Relaxed structures: AmO2

In AmO2, every Am atom was replaced by Zr, Hf or Pu. Each began in the structure of AmO2, and the atoms and the lattice relaxed within its symmetry.

ZrO2 (I41/amd), relaxed in PBEsol (VASP):
{"group": "I4_1/amd", "origin": 2, "cell": {"a": 4.002, "c": 10.654}, "sites": [["O", "8e", 0, 0.25, 0.0763], ["Zr", "4a", 0, 0.25, 0.875]]}

HfO2 (I41/amd), relaxed in PBEsol (VASP):
{"group": "I4_1/amd", "origin": 2, "cell": {"a": 3.973, "c": 10.455}, "sites": [["Hf", "4a", 0, 0.25, 0.875], ["O", "8e", 0, 0.25, 0.0775]]}

PuO2 (I41/amd), spin-polarized, relaxed in r2SCAN (VASP):
{"group": "I4_1/amd", "origin": 2, "cell": {"a": 4.272, "c": 11.289}, "sites": [["O", "8e", 0, 0.25, 0.0768], ["Pu", "4a", 0, 0.25, 0.875]]}

HfO2 (I41/amd), held on the lattice of AmO2, relaxed in PBEsol (VASP):
{"group": "I4_1/amd", "origin": 2, "cell": {"a": 4.25, "c": 11.01}, "sites": [["Hf", "4a", 0, 0.25, 0.875], ["O", "8e", 0, 0.25, 0.0721]]}

HfO2 (I41/amd), held on the lattice of AmO2, relaxed in r2SCAN (VASP):
{"group": "I4_1/amd", "origin": 2, "cell": {"a": 4.259, "c": 11.241}, "sites": [["Hf", "4a", 0, 0.25, 0.875], ["O", "8e", 0, 0.25, 0.0705]]}
